Relaxed structures: InBNSb

The amount of Si in strained InBNSb was varied, by putting it in place of one N atom in cells of 36 and 16 atoms. In each cell the atoms and the lattice normal to the strained plane relaxed.

InBNSb (P3m1), under -1.2% of biaxial strain in the (0001) plane (on the ordered crystal's own axes), relaxed in r2SCAN+D3(BJ) (VASP):
{"group": "P3m1", "cell": {"a": 3.555, "c": 6.134}, "sites": [["B", "1a", 0, 0, 0.4276], ["In", "1b", "1/3", "2/3", 0.0467], ["N", "1a", 0, 0, 0.1782], ["Sb", "1b", "1/3", "2/3", 0.5875]]}

InBNSb (P3m1), under -1.2% of biaxial strain in the (0001) plane (on the ordered crystal's own axes), relaxed in WC (SIESTA):
{"group": "P3m1", "cell": {"a": 3.555, "c": 6.183}, "sites": [["B", "1a", 0, 0, 0.4286], ["In", "1b", "1/3", "2/3", 0.0451], ["N", "1a", 0, 0, 0.1792], ["Sb", "1b", "1/3", "2/3", 0.5871]]}

Si substituting for N in InBNSb (P3m1), under -1.2% of biaxial strain in the (0001) plane (on the ordered crystal's own axes), 11.1% Si, relaxed in PBEsol (VASP):
{"group": "R3m", "cell": {"a": 10.664, "c": 18.707}, "sites": [["B", "3a", 0, 0, 0.1914], ["B", "3a", 0, 0, 0.5254], ["B", "3a", 0, 0, 0.8312], ["B", "18c", 0.0007, 0.3351, 0.8598], ["In", "9b", 0.2113, 0.4227, 0.6566], ["In", "9b", 0.2218, 0.4437, 0.9844], ["In", "9b", 0.2222, 0.1111, 0.6522], ["N", "3a", 0, 0, 0.2727], ["N", "3a", 0, 0, 0.6068], ["N", "18c", 0.0003, 0.3401, 0.9401], ["Sb", "9b", 0.2184, 0.4367, 0.4689], ["Sb", "9b", 0.2205, 0.4409, 0.8061], ["Sb", "9b", 0.2221, 0.4442, 0.1373], ["Si", "3a", 0, 0, 0.9364]]}

Si substituting for N in InBNSb (P3m1), under -1.2% of biaxial strain in the (0001) plane (on the ordered crystal's own axes), 11.1% Si, relaxed in WC (SIESTA):
{"group": "R3m", "cell": {"a": 10.664, "c": 18.822}, "sites": [["B", "3a", 0, 0, 0.1909], ["B", "3a", 0, 0, 0.5245], ["B", "3a", 0, 0, 0.8318], ["B", "18c", 0.0006, 0.335, 0.8592], ["In", "9b", 0.2114, 0.4229, 0.6574], ["In", "9b", 0.2218, 0.4436, 0.9849], ["In", "9b", 0.2221, 0.1111, 0.6524], ["N", "3a", 0, 0, 0.2728], ["N", "3a", 0, 0, 0.6064], ["N", "18c", 0.0003, 0.3399, 0.94], ["Sb", "9b", 0.2184, 0.4368, 0.4688], ["Sb", "9b", 0.2205, 0.4411, 0.8065], ["Sb", "9b", 0.2221, 0.4441, 0.1373], ["Si", "3a", 0, 0, 0.937]]}

Si substituting for N in InBNSb (P3m1), under -1.2% of biaxial strain in the (0001) plane (on the ordered crystal's own axes), 25% Si, relaxed in PBEsol (VASP):
16
Lattice="1.771 -3.0822 6.394 -1.7837 3.0748 6.394 -7.1094 0 0.0069" pbc="T T T"
Sb -1.806 0.983 2.634
Sb -5.32 1.033 2.71
B -7.11 0 3.731
B -3.565 0.008 3.749
N -7.106 0.002 5.211
N -3.588 -0.012 5.227
In -5.336 1.024 6.074
In -0.163 -1.991 6.215
In -1.805 0.855 6.215
In -3.411 -1.969 6.266
Sb -1.836 1.019 9.028
Sb -5.268 1.063 8.967
B -7.083 0.015 9.641
B -3.559 -0.017 10.143
Si -7.104 0.003 11.587
N -3.588 -0.026 11.621

Si substituting for N in InBNSb (P3m1), under -1.2% of biaxial strain in the (0001) plane (on the ordered crystal's own axes), 25% Si, relaxed in r2SCAN+D3(BJ) (VASP):
16
Lattice="1.7727 -3.0812 6.3816 -1.782 3.0758 6.3816 -7.1094 0 0.005" pbc="T T T"
Sb -1.807 0.989 2.627
Sb -5.318 1.034 2.703
B -7.111 -0.001 3.72
B -3.562 0.008 3.74
N -7.109 0 5.201
N -3.58 -0.014 5.219
In -5.335 1.025 6.057
In -0.153 -1.994 6.2
In -1.804 0.864 6.2
In -3.417 -1.973 6.251
Sb -5.273 1.06 8.945
Sb -1.829 1.017 9.009
B -7.082 0.016 9.627
B -3.556 -0.013 10.122
Si -7.1 0.006 11.567
N -3.584 -0.018 11.6

Si substituting for N in InBNSb (P3m1), under -1.2% of biaxial strain in the (0001) plane (on the ordered crystal's own axes), 25% Si, relaxed in WC (SIESTA):
16
Lattice="1.7695 -3.083 6.4379 -1.7852 3.074 6.4379 -7.1094 0 0.0085" pbc="T T T"
Sb -5.323 1.031 2.734
Sb -1.806 0.983 2.654
B -0.004 -0.002 3.734
B -3.565 0.006 3.762
N -7.11 0 5.242
N -3.589 -0.013 5.258
In -5.339 1.022 6.123
In -3.41 -1.969 6.325
In -0.163 -1.992 6.266
In -1.806 0.855 6.266
Sb -5.271 1.061 9.027
Sb -1.837 1.018 9.092
B -7.085 0.014 9.718
B -3.563 -0.017 10.2
Si -7.102 0.004 11.677
N -3.591 -0.027 11.696
